Relaxed structures: AgGaTe2

In AgGaTe2, one Ag atom in 10 was replaced by Co or Pt. All runs used one cell of 40 atoms, in which the atoms and the lattice relaxed.

Co substituting for Ag in AgGaTe2 (I-42d), 1 in 10, spin-polarized, relaxed in r2SCAN (our DFT code):
{"group": "I-4", "cell": {"a": 14.143, "c": 12.199}, "sites": [["Ag", "2b", 0, 0, 0.5], ["Ag", "8g", 0.0979, 0.1981, 0.2517], ["Ag", "8g", 0.0998, 0.6975, 0.9961], ["Co", "2d", 0, 0.5, 0.75], ["Ga", "2a", 0, 0, 0], ["Ga", "2c", 0, 0.5, 0.25], ["Ga", "8g", 0.1001, 0.6973, 0.5011], ["Ga", "8g", 0.1018, 0.2025, 0.7514], ["Te", "8g", 0.0418, 0.8536, 0.8743], ["Te", "8g", 0.0429, 0.352, 0.6338], ["Te", "8g", 0.0526, 0.3563, 0.126], ["Te", "8g", 0.0604, 0.8459, 0.3773], ["Te", "8g", 0.2448, 0.2533, 0.8772]]}

Co substituting for Ag in AgGaTe2 (I-42d), 1 in 10, spin-polarized, relaxed in PBEsol (our DFT code):
{"group": "I-4", "cell": {"a": 13.923, "c": 12.169}, "sites": [["Ag", "2b", 0, 0, 0.5], ["Ag", "8g", 0.098, 0.1977, 0.2514], ["Ag", "8g", 0.0997, 0.6968, 0.9957], ["Co", "2d", 0, 0.5, 0.75], ["Ga", "2a", 0, 0, 0], ["Ga", "2c", 0, 0.5, 0.25], ["Ga", "8g", 0.0986, 0.697, 0.5017], ["Ga", "8g", 0.1023, 0.2037, 0.751], ["Te", "8g", 0.0434, 0.8522, 0.8742], ["Te", "8g", 0.0436, 0.3571, 0.636], ["Te", "8g", 0.0517, 0.3542, 0.1259], ["Te", "8g", 0.0585, 0.847, 0.377], ["Te", "8g", 0.2474, 0.7476, 0.622]]}

Pt substituting for Ag in AgGaTe2 (I-42d), 1 in 10, relaxed in r2SCAN (our DFT code):
{"group": "I-4", "cell": {"a": 14.194, "c": 12.075}, "sites": [["Ag", "2b", 0, 0, 0.5], ["Ag", "8g", 0.0995, 0.1996, 0.2486], ["Ag", "8g", 0.1012, 0.6977, 0.9972], ["Ga", "2a", 0, 0, 0], ["Ga", "2c", 0, 0.5, 0.25], ["Ga", "8g", 0.0978, 0.6978, 0.5038], ["Ga", "8g", 0.1016, 0.2, 0.7498], ["Pt", "2d", 0, 0.5, 0.75], ["Te", "8g", 0.0414, 0.8535, 0.8751], ["Te", "8g", 0.0457, 0.3497, 0.6352], ["Te", "8g", 0.0532, 0.3579, 0.1237], ["Te", "8g", 0.0573, 0.8447, 0.3769], ["Te", "8g", 0.2437, 0.2538, 0.8761]]}

Pt substituting for Ag in AgGaTe2 (I-42d), 1 in 10, relaxed in PBEsol (our DFT code):
{"group": "I-4", "cell": {"a": 13.998, "c": 12.083}, "sites": [["Ag", "2b", 0, 0, 0.5], ["Ag", "8g", 0.0999, 0.1995, 0.2485], ["Ag", "8g", 0.1011, 0.6985, 0.9988], ["Ga", "2a", 0, 0, 0], ["Ga", "2c", 0, 0.5, 0.25], ["Ga", "8g", 0.0974, 0.6983, 0.5032], ["Ga", "8g", 0.1012, 0.2003, 0.7493], ["Pt", "2d", 0, 0.5, 0.75], ["Te", "8g", 0.0438, 0.8522, 0.8752], ["Te", "8g", 0.0475, 0.3516, 0.6331], ["Te", "8g", 0.0524, 0.3558, 0.124], ["Te", "8g", 0.0549, 0.8461, 0.3762], ["Te", "8g", 0.2454, 0.2533, 0.8756]]}

Pt substituting for Ag in AgGaTe2 (I-42d), 1 in 10, relaxed in HSE06 (VASP):
{"group": "I-4", "cell": {"a": 14.207, "c": 12.069}, "sites": [["Ag", "2b", 0, 0, 0.5], ["Ag", "8g", 0.0991, 0.1998, 0.2491], ["Ag", "8g", 0.1008, 0.6974, 0.9962], ["Ga", "2a", 0, 0, 0], ["Ga", "2c", 0, 0.5, 0.25], ["Ga", "8g", 0.0981, 0.6975, 0.5043], ["Ga", "8g", 0.1019, 0.1998, 0.7502], ["Pt", "2d", 0, 0.5, 0.75], ["Te", "8g", 0.0411, 0.8539, 0.8748], ["Te", "8g", 0.0453, 0.3492, 0.6363], ["Te", "8g", 0.0532, 0.3583, 0.1235], ["Te", "8g", 0.0583, 0.8444, 0.3776], ["Te", "8g", 0.2435, 0.2535, 0.8765]]}
